KLaF2Cl2 (P4mm)

This crystal was modelled from NaLaF2I2 (P4mm; itself made from BaFI by substitution) by replacing I by Cl, then replacing Na by K.

We optimised the atoms and lattice with plane-wave PBEsol in VASP, keeping the symmetry. We then ran r2SCAN (VASP) on the result. For comparison we relaxed it with the machine-learned potential PET-MAD-S 1.6.

Computing times, on virtual CPUs of a shared server
Method | k-points | One run
PBEsol (VASP) | 6×6×4 | not given
r2SCAN (VASP) | 6×6×4 | not given
HSE06@PBE (GPAW) | 4×4×2 | 89 s on 2 CPUs
PET-MAD-S 1.6 | n/a | under 1 s on 1 CPU
One run is the wall time to compute the 6-atom cell from scratch, at fixed geometry with those k-points, plus any analysis of its bands, orbitals and charges, which differs between methods.

The crystal is tetragonal (P4mm). Its primitive cell in POSCAR format:
KLaF2Cl2
1.0
4.1074 0 0
0 4.1074 0
0 0 7.1134
F K Cl La
2 1 2 1
Direct
0.5 0 0.0346
0 0.5 0.0346
0 0 0.7767
0.5 0.5 0.6051
0 0 0.3464
0.5 0.5 0.2026

Property | Method and value
Band gap (eV) | PBEsol gives 3.83, r2SCAN gives 4.41
Formation energy (eV/atom) | PBEsol gives −3.059, PET-MAD-S 1.6 gives −3.366
Volume per atom (Å³) | PBEsol gives 20.00, PET-MAD-S 1.6 gives 20.42
Bulk modulus (GPa) | PET-MAD-S 1.6 gives 47

In PBEsol the gap is direct; the valence edge is mainly Cl p; the conduction edge is mainly La f.

At 0 K, PET-MAD-S 1.6 finds no imaginary vibration in a supercell of 24 atoms.